Relaxed structures: CeAl2

The amount of Zr in CeAl2 was varied, by putting it in place of one Ce atom in cells of 24 and 12 atoms. In each cell the atoms and the lattice relaxed.

CeAl2 (Fd-3m), spin-polarized, relaxed in rSCAN (GPAW):
{"group": "Fd-3m", "origin": 2, "cell": {"a": 7.939}, "sites": [["Al", "16d", 0, 0, 0.5], ["Ce", "8a", 0.125, 0.125, 0.125]]}

Zr substituting for Ce in CeAl2 (Fd-3m), 25% Zr, spin-polarized, relaxed in PBEsol (GPAW):
{"group": "P-4m2", "cell": {"a": 5.495, "c": 7.779}, "sites": [["Al", "4j", 0, 0.2468, 0.368], ["Al", "4k", 0.2463, 0.5, 0.1187], ["Ce", "1c", 0.5, 0.5, 0.5], ["Ce", "2g", 0, 0.5, 0.7416], ["Zr", "1a", 0, 0, 0]]}

Zr substituting for Ce in CeAl2 (Fd-3m), 25% Zr, spin-polarized, relaxed in rSCAN (GPAW) (doubtful):
{"group": "P-4m2", "cell": {"a": 5.534, "c": 7.835}, "sites": [["Al", "4j", 0, 0.2465, 0.3672], ["Al", "4k", 0.246, 0.5, 0.1184], ["Ce", "1c", 0.5, 0.5, 0.5], ["Ce", "2g", 0, 0.5, 0.742], ["Zr", "1a", 0, 0, 0]]}
